Relaxed structures: Ga3AlN2As2

Biaxial strain was applied to Ga3AlN2As2 in the (001) plane. Positive strain is tensile. Indices refer to the conventional cell of the ordered crystal (Pm). The atoms and the rest of the lattice relaxed, so that the only stress is the imposed one.

Ga3AlN2As2 (Pm), -2% biaxial strain in the (001) plane, relaxed in r2SCAN (VASP):
{"group": "Pm", "cell": {"a": 4.846, "b": 3.521, "c": 7.396, "beta": 90.2}, "sites": [["Al", "1a", 0.9386, 0, 0.4512], ["As", "1a", 0.7624, 0, 0.7613], ["As", "1b", 0.2563, 0.5, 0.4879], ["Ga", "1a", 0.0412, 0, 0.0328], ["Ga", "1b", 0.4459, 0.5, 0.7942], ["Ga", "1b", 0.5407, 0.5, 0.2185], ["N", "1a", 0.7589, 0, 0.2256], ["N", "1b", 0.2559, 0.5, 0.0285]]}

Ga3AlN2As2 (Pm), -2% biaxial strain in the (001) plane, relaxed in PBEsol (VASP):
{"group": "Pm", "cell": {"a": 4.829, "b": 3.498, "c": 7.442, "beta": 90.19}, "sites": [["Al", "1a", 0.9328, 0, 0.4499], ["As", "1a", 0.7667, 0, 0.7613], ["As", "1b", 0.2611, 0.5, 0.4887], ["Ga", "1a", 0.0423, 0, 0.0342], ["Ga", "1b", 0.4419, 0.5, 0.7962], ["Ga", "1b", 0.5415, 0.5, 0.2171], ["N", "1a", 0.7578, 0, 0.223], ["N", "1b", 0.2557, 0.5, 0.0296]]}

Ga3AlN2As2 (Pm), -1% biaxial strain in the (001) plane, relaxed in r2SCAN (VASP):
{"group": "Pm", "cell": {"a": 4.896, "b": 3.557, "c": 7.351, "beta": 90.21}, "sites": [["Al", "1a", 0.941, 0, 0.4515], ["As", "1a", 0.7598, 0, 0.7616], ["As", "1b", 0.254, 0.5, 0.4876], ["Ga", "1a", 0.0416, 0, 0.0327], ["Ga", "1b", 0.4481, 0.5, 0.7939], ["Ga", "1b", 0.5409, 0.5, 0.2187], ["N", "1a", 0.7587, 0, 0.2259], ["N", "1b", 0.2559, 0.5, 0.0282]]}

Ga3AlN2As2 (Pm), -1% biaxial strain in the (001) plane, relaxed in PBEsol (VASP):
{"group": "Pm", "cell": {"a": 4.878, "b": 3.533, "c": 7.383, "beta": 90.21}, "sites": [["Al", "1a", 0.936, 0, 0.4501], ["As", "1a", 0.7631, 0, 0.7615], ["As", "1b", 0.2579, 0.5, 0.4885], ["Ga", "1a", 0.0432, 0, 0.0338], ["Ga", "1b", 0.4443, 0.5, 0.7959], ["Ga", "1b", 0.5424, 0.5, 0.2175], ["N", "1a", 0.7576, 0, 0.223], ["N", "1b", 0.2555, 0.5, 0.0297]]}

Ga3AlN2As2 (Pm), +1% biaxial strain in the (001) plane, relaxed in r2SCAN (VASP):
{"group": "Pm", "cell": {"a": 4.995, "b": 3.629, "c": 7.272, "beta": 90.24}, "sites": [["Al", "1a", 0.945, 0, 0.452], ["As", "1a", 0.755, 0, 0.762], ["As", "1b", 0.2499, 0.5, 0.4869], ["Ga", "1a", 0.0421, 0, 0.0323], ["Ga", "1b", 0.451, 0.5, 0.7932], ["Ga", "1b", 0.5414, 0.5, 0.2192], ["N", "1a", 0.7592, 0, 0.2265], ["N", "1b", 0.2565, 0.5, 0.0277]]}

Ga3AlN2As2 (Pm), +1% biaxial strain in the (001) plane, relaxed in PBEsol (VASP):
{"group": "Pm", "cell": {"a": 4.977, "b": 3.605, "c": 7.29, "beta": 90.24}, "sites": [["Al", "1a", 0.9411, 0, 0.4507], ["As", "1a", 0.7572, 0, 0.762], ["As", "1b", 0.2529, 0.5, 0.4877], ["Ga", "1a", 0.0438, 0, 0.0333], ["Ga", "1b", 0.4482, 0.5, 0.7952], ["Ga", "1b", 0.5431, 0.5, 0.2181], ["N", "1a", 0.7578, 0, 0.2238], ["N", "1b", 0.2558, 0.5, 0.0292]]}

Ga3AlN2As2 (Pm), +2% biaxial strain in the (001) plane, relaxed in r2SCAN (VASP):
{"group": "Pm", "cell": {"a": 5.044, "b": 3.665, "c": 7.238, "beta": 90.26}, "sites": [["Al", "1a", 0.9467, 0, 0.4523], ["As", "1a", 0.7529, 0, 0.7621], ["As", "1b", 0.2479, 0.5, 0.4867], ["Ga", "1a", 0.0421, 0, 0.0322], ["Ga", "1b", 0.4526, 0.5, 0.793], ["Ga", "1b", 0.5413, 0.5, 0.2195], ["N", "1a", 0.7595, 0, 0.2269], ["N", "1b", 0.257, 0.5, 0.0273]]}

Ga3AlN2As2 (Pm), +2% biaxial strain in the (001) plane, relaxed in PBEsol (VASP):
{"group": "Pm", "cell": {"a": 5.026, "b": 3.641, "c": 7.252, "beta": 90.25}, "sites": [["Al", "1a", 0.9433, 0, 0.451], ["As", "1a", 0.7548, 0, 0.7622], ["As", "1b", 0.2509, 0.5, 0.4874], ["Ga", "1a", 0.0437, 0, 0.0331], ["Ga", "1b", 0.4498, 0.5, 0.7949], ["Ga", "1b", 0.543, 0.5, 0.2184], ["N", "1a", 0.7581, 0, 0.2241], ["N", "1b", 0.2563, 0.5, 0.0289]]}

Ga3AlN2As2 (Pm), +2% biaxial strain in the (001) plane, other dimensions held, relaxed in r2SCAN (VASP):
{"group": "Pm", "cell": {"a": 5.044, "b": 3.665, "c": 7.31, "beta": 90.23}, "sites": [["Al", "1a", 0.9462, 0, 0.4519], ["As", "1a", 0.7536, 0, 0.7619], ["As", "1b", 0.2486, 0.5, 0.487], ["Ga", "1a", 0.0411, 0, 0.0322], ["Ga", "1b", 0.4523, 0.5, 0.7933], ["Ga", "1b", 0.5403, 0.5, 0.2193], ["N", "1a", 0.7603, 0, 0.2272], ["N", "1b", 0.2576, 0.5, 0.0271]]}

Ga3AlN2As2 (Pm), +2% biaxial strain in the (001) plane, other dimensions held, relaxed in PBEsol (VASP):
{"group": "Pm", "cell": {"a": 5.026, "b": 3.641, "c": 7.332, "beta": 90.23}, "sites": [["Al", "1a", 0.9428, 0, 0.4505], ["As", "1a", 0.7558, 0, 0.7618], ["As", "1b", 0.2517, 0.5, 0.4878], ["Ga", "1a", 0.0425, 0, 0.0332], ["Ga", "1b", 0.4496, 0.5, 0.7954], ["Ga", "1b", 0.5417, 0.5, 0.2182], ["N", "1a", 0.7589, 0, 0.2246], ["N", "1b", 0.2569, 0.5, 0.0285]]}
